Relaxed structures: LuScPt2Bi2

Films of LuScPt2Bi2 with (11-20) faces were cut to different thicknesses. Each has the bulk's composition, and bare surfaces. Indices refer to the conventional cell of the ordered crystal (R3m). On the cubic axes of the simpler crystal in which Sc and Lu aren't told apart, (11-20) is of the type {110}. The in-plane lattice was held at the bulk's, and all atoms relaxed.

The (11-20) surface of LuScPt2Bi2 (R3m), 4.7 Å film, relaxed in PBE:
12
Lattice="8.0964 -0.0004 0 -2.6972 7.6319 0 0 0 15.3366" pbc="T T F"
Bi 6.738 3.836 6.226
Bi 1.355 7.614 6.19
Pt 6.774 0.889 6.731
Lu 1.313 1.926 6.699
Pt 1.451 4.747 6.718
Sc 3.964 5.79 6.865
Sc 5.313 1.974 8.472
Pt 2.8 0.931 8.619
Pt 5.425 4.705 8.606
Lu -0.035 5.742 8.638
Bi 8.087 0.02 9.111
Bi 2.703 3.798 9.147

The (11-20) surface of LuScPt2Bi2 (R3m), 7.0 Å film, relaxed in PBE:
18
Lattice="8.0964 -0.0004 0 -2.6972 7.6319 0 0 0 17.6732" pbc="T T F"
Bi 4.01 0.039 6.203
Bi 6.65 3.864 6.265
Lu 1.291 1.945 6.589
Pt 6.717 0.924 6.721
Pt 1.42 4.781 6.658
Sc 3.961 5.789 6.702
Pt 2.777 0.922 8.837
Sc 5.479 1.871 8.837
Bi 2.831 3.717 8.837
Pt 5.411 4.74 8.837
Lu 0.07 5.657 8.837
Bi -2.58 7.555 8.837
Pt 6.717 0.924 10.952
Pt 1.42 4.781 11.015
Sc 3.961 5.789 10.971
Lu 1.291 1.945 11.084
Bi 6.65 3.864 11.408
Bi 4.01 0.039 11.47

The (11-20) surface of LuScPt2Bi2 (R3m), 9.3 Å film, relaxed in PBE:
24
Lattice="8.0964 -0.0004 0 -2.6972 7.6319 0 0 0 20.0097" pbc="T T F"
Bi 4.005 0.041 6.208
Bi 6.647 3.868 6.283
Lu 1.281 1.949 6.618
Pt 6.7 0.936 6.737
Pt 1.409 4.789 6.66
Sc 3.961 5.792 6.736
Pt 2.767 0.934 8.796
Sc 5.433 1.886 8.787
Pt 5.399 4.746 8.83
Lu 0.048 5.685 8.779
Bi 2.781 3.763 8.882
Bi -2.641 7.585 8.898
Bi -1.292 3.769 11.112
Bi 1.433 7.579 11.128
Pt 6.748 0.93 11.18
Lu 1.397 1.869 11.23
Pt 1.418 4.749 11.214
Sc 4.085 5.702 11.222
Pt 2.758 0.973 13.35
Sc 5.31 1.976 13.273
Pt 5.351 4.752 13.273
Lu -0.068 5.765 13.392
Bi 7.996 0.052 13.727
Bi 2.656 3.857 13.802
